Relaxed structures: Cu2ZnSiS4

Hydrostatic pressure was applied to Cu2ZnSiS4. The atoms and the lattice relaxed at each pressure.

Cu2ZnSiS4 (Pmn21), at 2.5 GPa, relaxed in r2SCAN:
{"group": "Pmn2_1", "cell": {"a": 7.242, "b": 6.347, "c": 6.069}, "sites": [["Cu", "4b", 0.2478, 0.8279, 0.9966], ["S", "2a", 0, 0.3194, 0.6561], ["S", "2a", 0, 0.6456, 0.124], ["S", "4b", 0.2379, 0.1649, 0.1264], ["Si", "2a", 0, 0.3295, 0.0076], ["Zn", "2a", 0, 0.6523, 0.5064]]}

Cu2ZnSiS4 (Pmn21), at 2.5 GPa, relaxed in PBEsol:
{"group": "Pmn2_1", "cell": {"a": 7.205, "b": 6.293, "c": 6.03}, "sites": [["Cu", "4b", 0.2478, 0.8273, 0.9966], ["S", "2a", 0, 0.3178, 0.6532], ["S", "2a", 0, 0.6493, 0.124], ["S", "4b", 0.2393, 0.1628, 0.1278], ["Si", "2a", 0, 0.3296, 0.0078], ["Zn", "2a", 0, 0.6526, 0.5064]]}

Cu2ZnSiS4 (Pmn21), at 5 GPa, relaxed in r2SCAN:
{"group": "Pmn2_1", "cell": {"a": 7.18, "b": 6.292, "c": 6.028}, "sites": [["Cu", "4b", 0.2477, 0.8276, 0.996], ["S", "2a", 0, 0.3192, 0.6558], ["S", "2a", 0, 0.6464, 0.1247], ["S", "4b", 0.2385, 0.1641, 0.1268], ["Si", "2a", 0, 0.3294, 0.0077], ["Zn", "2a", 0, 0.6527, 0.5064]]}

Cu2ZnSiS4 (Pmn21), at 5 GPa, relaxed in PBEsol:
{"group": "Pmn2_1", "cell": {"a": 7.143, "b": 6.24, "c": 5.992}, "sites": [["Cu", "4b", 0.2477, 0.8269, 0.9959], ["S", "2a", 0, 0.3176, 0.6531], ["S", "2a", 0, 0.65, 0.1249], ["S", "4b", 0.24, 0.1621, 0.128], ["Si", "2a", 0, 0.3295, 0.008], ["Zn", "2a", 0, 0.6527, 0.5064]]}

Cu2ZnSiS4 (Pmn21), at 10 GPa, relaxed in r2SCAN:
{"group": "Pmn2_1", "cell": {"a": 7.072, "b": 6.196, "c": 5.961}, "sites": [["Cu", "4b", 0.2476, 0.827, 0.9949], ["S", "2a", 0, 0.3188, 0.6555], ["S", "2a", 0, 0.6478, 0.126], ["S", "4b", 0.2397, 0.1626, 0.1274], ["Si", "2a", 0, 0.3291, 0.008], ["Zn", "2a", 0, 0.6529, 0.5062]]}

Cu2ZnSiS4 (Pmn21), at 10 GPa, relaxed in PBEsol:
{"group": "Pmn2_1", "cell": {"a": 7.036, "b": 6.149, "c": 5.93}, "sites": [["Cu", "4b", 0.2475, 0.8259, 0.9944], ["S", "2a", 0, 0.3173, 0.6534], ["S", "2a", 0, 0.6508, 0.1267], ["S", "4b", 0.2412, 0.1606, 0.1282], ["Si", "2a", 0, 0.3292, 0.0084], ["Zn", "2a", 0, 0.6525, 0.5066]]}
